Crystal record: CaMgAgAuGa (C2221)

This crystal was built from CaMgAu2Zn (I-4m2) by replacing 50% of the Au by Ag in an ordered pattern, then replacing Zn by Ga.

The geometry is from r2SCAN (500 eV cutoff) under symmetry constraints. Values from the hybrid HSE06 and the machine-learned potential PET-OMAD-S follow a separate relaxation.

Computing times, on virtual CPUs of a shared AMD EPYC server
Method | k-points | One run
r2SCAN | 5×6×6 | 2.3 min on 1 CPU
r2SCAN+SOC | 5×6×6 | 3.8 min on 2 CPUs
HSE06 | 5×6×6 | 2.2 min on 8 CPUs
PET-OMAD-S | n/a | under 1 s on 1 CPU
One run is the wall time to compute the 10-atom cell from scratch, at fixed geometry with those k-points, plus any analysis of its bands, orbitals and charges, which differs between methods.

HSE06 tends to make a metal's bands too wide and its moments too large, so a GGA is often nearer to measurement. The density of states is a broadened average over interpolated bands, and can be 20% or more from the value at the Fermi level itself.

The crystal is orthorhombic (C2221). Its primitive cell in POSCAR format:
CaMgAgAuGa
1.0
-4.1744 4.1744 0
-4.1706 -4.1706 0
-2.0853 -2.0853 6.1323
Mg Ca Ga Ag Au
2 2 2 2 2
Direct
0.75 0.5001 0.5
0.25 0.9999 0.5
0 0.9999 0.0002
0.5 0.5001 0.9998
0.75 0 0.5
0.25 0.5 0.5
0 0.6092 0.7817
0.5 0.8908 0.2183
0.5 0.1131 0.7738
0 0.3869 0.2262

Method | Formation energy (eV/atom) | Volume per atom (Å³) | Density of states at E_F (states/eV per atom) | Highest phonon at Γ (cm⁻¹)
r2SCAN | −0.445 | 21.35 | 0.44 | 259
HSE06 | −0.410 | 21.85 | 0.39 | n/a
PET-OMAD-S | −0.432 | 20.90 | n/a | 261

It has no band gap in r2SCAN. It has none in HSE06 either.

At 0 K, r2SCAN finds no imaginary vibration at the zone centre, though PET-OMAD-S finds almost no stiffness against one strain.